Computed properties of Na2AgAsSeS3 (Cm)

This crystal was built from Li2AgAsS4 (I-42m) by replacing 25% of the S by Se in an ordered pattern, then replacing Li by Na.

We optimised the atoms and lattice with plane-wave PBEsol in GPAW, keeping the symmetry. We then ran the hybrid HSE06 (VASP) on the result. For comparison we relaxed it with the machine-learned potential MACE-MPA-0.

Computing times, on virtual CPUs of a shared Intel Xeon server
Method | k-points | One run
PBEsol (GPAW) | 6×6×6 | 2.9 min on 6 CPUs
r2SCAN (GPAW) | 6×6×6 | 6.4 min on 8 CPUs
HSE06 (VASP) | 4×4×4 | not given
MACE-MPA-0 | n/a | under 1 s on 1 CPU
One run is the wall time to compute the 8-atom cell from scratch, at fixed geometry with those k-points, plus any analysis of its bands, orbitals and charges, which differs between methods.

The cell's proportions changed by 39% as it relaxed. The formation energy's elemental references include the S8 molecule. Optical values are for the mean permittivity over polarisations, from direct transitions, broadened by 0.1 eV or more, and lack excitons, local fields and phonons. They have a k-mesh of their own (10×10×10), which can leave them a few per cent off. For HSE06 they come from the transitions of PBEsol, all moved by the difference between the direct gaps, which can jump by a few tenths of an eV where that gap changes its k-point or its bands. The onset of absorption is not the band gap. In tests on known crystals, it was typically 23% too low in PBEsol and 8% too low in r2SCAN, but 9% too high with the hybrid HSE06. In tests on transparent crystals, the index at 589 nm was typically 11% too high in PBEsol and 6% too high in r2SCAN, and 3 or 4% off with the hybrid HSE06.

The crystal is monoclinic (Cm). Its primitive cell in POSCAR format:
Na2AgAsSeS3
1.0
-2.6825 0 -7.809
-6.4209 0 -1.0031
4.5517 3.8911 4.406
Na Se S As Ag
2 1 3 1 1
Direct
0.1836 0.8682 0.5159
0.6678 0.3523 0.4841
0.2319 0.5089 0
0.3581 0.3961 0.5423
0.6858 0.0879 0
0.8158 0.8538 0.4577
0.5345 0.4701 0
0.0226 0.9627 0

At 0 K, MACE-MPA-0 finds no imaginary vibration in a supercell of 64 atoms.

Property | Method and value
Band gap (eV) | PBEsol gives 0.76, HSE06 gives 1.80
Formation energy (eV/atom) | PBEsol gives −0.477, MACE-MPA-0 gives −0.488
Volume per atom (Å³) | PBEsol gives 23.08, MACE-MPA-0 gives 25.14
Onset of strong absorption (10 per μm), in eV | PBEsol gives 1.40, HSE06 gives 2.26
Reflectance at 589 nm (%) | PBEsol gives 20.5, HSE06 gives 27.0

In PBEsol the gap is direct; the valence edge is mainly S p and Se p; the conduction edge is mainly S p and As s. r2SCAN in the program GPAW disagrees on the formation energy, giving −0.611 eV/atom.